Relaxed structures: SiGe

In SiGe, one Ge atom in 16 was replaced by O, As or Sn. All runs used one cell of 32 atoms, in which the atoms and the lattice relaxed.

O substituting for Ge in SiGe (F-43m), 1 in 16, relaxed in PBE (GPAW):
{"group": "Fmm2", "cell": {"a": 15.408, "b": 15.494, "c": 11.482}, "sites": [["Ge", "4a", 0, 0, 0.504], ["Ge", "8b", 0.25, 0.25, 0.0015], ["Ge", "8c", 0, 0.2291, 0.0044], ["Ge", "8d", 0.2254, 0, 0.008], ["Ge", "16e", 0.1232, 0.1233, 0.2625], ["Ge", "16e", 0.1274, 0.1259, 0.7438], ["O", "4a", 0, 0, 0.9045], ["Si", "8c", 0, 0.1054, 0.8606], ["Si", "8c", 0, 0.1362, 0.3895], ["Si", "8d", 0.0889, 0, 0.1415], ["Si", "8d", 0.1363, 0, 0.6212], ["Si", "16e", 0.1255, 0.2437, 0.1289], ["Si", "16e", 0.246, 0.1227, 0.8798]]}

As substituting for Ge in SiGe (F-43m), 1 in 16, relaxed in PBE (GPAW):
{"group": "I-43m", "cell": {"a": 11.229}, "sites": [["As", "2a", 0, 0, 0], ["Ge", "6b", 0, 0, 0.5], ["Ge", "24g", 0.0014, 0.2501, 0.2501], ["Si", "8c", 0.1267, 0.1267, 0.8733], ["Si", "24g", 0.1246, 0.3748, 0.6252]]}

Sn substituting for Ge in SiGe (F-43m), 1 in 16, relaxed in PBE (GPAW):
{"group": "I-43m", "cell": {"a": 11.281}, "sites": [["Ge", "6b", 0, 0, 0.5], ["Ge", "24g", 0.0003, 0.252, 0.748], ["Si", "8c", 0.1315, 0.1315, 0.8685], ["Si", "24g", 0.1239, 0.1239, 0.375], ["Sn", "2a", 0, 0, 0]]}
